Crystal record: SnHgS2 (P-6m2)

The starting structure is that of InSe (P-6m2), with Se replaced by S and In replaced by equal parts of Hg and Sn in one ordered arrangement.

The geometry is from rev-vdW-DF2 (VASP, 450 eV cutoff) under symmetry constraints. Single-point runs followed with the hybrid PBE0@PBE (GPAW) and r2SCAN (VASP).

Computing times, on virtual CPUs of a shared server
Method | k-points | One run
rev-vdW-DF2 (VASP) | 8×8×2 | not given
r2SCAN (VASP) | 8×8×2 | not given
PBE0@PBE (GPAW) | 4×4×1 | 85 s on 2 CPUs
One run is the wall time to compute the 8-atom cell from scratch, at fixed geometry with those k-points, plus any analysis of its bands, orbitals and charges, which differs between methods.

A machine-learned potential finds that this structure, once disturbed, distorts and gains at least 114 meV per atom. Spin-orbit coupling is left out of the properties listed below, though the crystal holds Hg. The formation energy's elemental references include the S8 molecule.

The crystal is hexagonal (P-6m2). Its primitive cell in extended XYZ format, in Å:
8
Lattice="4.1314 0 0 -2.0657 3.5779 0 0 0 16.2343" pbc="T T T"
S 2.066 1.193 13.025
S 2.066 1.193 3.21
S 0 2.385 10.253
S 0 2.385 5.981
Sn 0 2.385 14.286
Sn 0 2.385 1.948
Hg 0 0 9.714
Hg 0 0 6.52

Sn has 3 S at 2.70 Å; Hg has 3 S at 2.45 Å.

Property | Method and value
Band gap (eV) | rev-vdW-DF2 gives 0.10, PBE0@PBE gives 1.54, r2SCAN gives 0.38
Formation energy (eV/atom) | rev-vdW-DF2 gives −0.153
Volume per atom (Å³) | rev-vdW-DF2 gives 30.00

The rev-vdW-DF2 gap is so narrow that the bands may be crossed or inverted. Local-orbital vdW-DF2 in the program SIESTA disagrees on the volume per atom, giving 33.65 Å³.